Cubic Ti3GaN4 from first principles

This crystal was modelled from ScN (Fm-3m) by replacing 75% of the Sc by Ti in an ordered pattern, then replacing Sc by Ga.

How was it computed?
The geometry is from PBE (VASP, 520 eV cutoff) under symmetry constraints. Values from the machine-learned potential PET-OMat-S follow a separate relaxation.

Computing times, on virtual CPUs of a shared server
Method | k-points | One run
PBE (VASP) | 8×8×8 | 54 s on 1 CPU
rSCAN (VASP) | 8×8×8 | 2.4 min on 1 CPU
PET-OMat-S | n/a | under 1 s on 1 CPU
One run is the wall time to compute the 8-atom cell from scratch, at fixed geometry with those k-points, plus any analysis of its bands, orbitals and charges, which differs between methods.

The density of states is a broadened average over interpolated bands, and can be 20% or more from the value at the Fermi level itself.

Where are the atoms?
Cubic, Pm-3m (No. 221), with a = 4.275 Å
N 3c (0, 1/2, 1/2), 1a (0, 0, 0)
Ti 3d (0, 0, 1/2)
Ga 1b (1/2, 1/2, 1/2)

What is known of its stability?
At 0 K, PBE finds no imaginary vibration at the zone centre.

What does the calculation predict?
Property | PBE | PET-OMat-S
Formation energy (eV/atom) | −1.185 | −1.245
Volume per atom (Å³) | 9.77 | 9.75
Bulk modulus (GPa) | 246 | 251
Density of states at E_F (states/eV per atom) | 0.44 | n/a
Shear modulus (GPa) | 123 | 127
Highest phonon at Γ (cm⁻¹) | 522 | 547

It has no band gap in PBE, and the states at the Fermi level are mainly Ti d. The tight-binding model GFN1-xTB disagrees on the volume per atom, giving 8.72 Å³.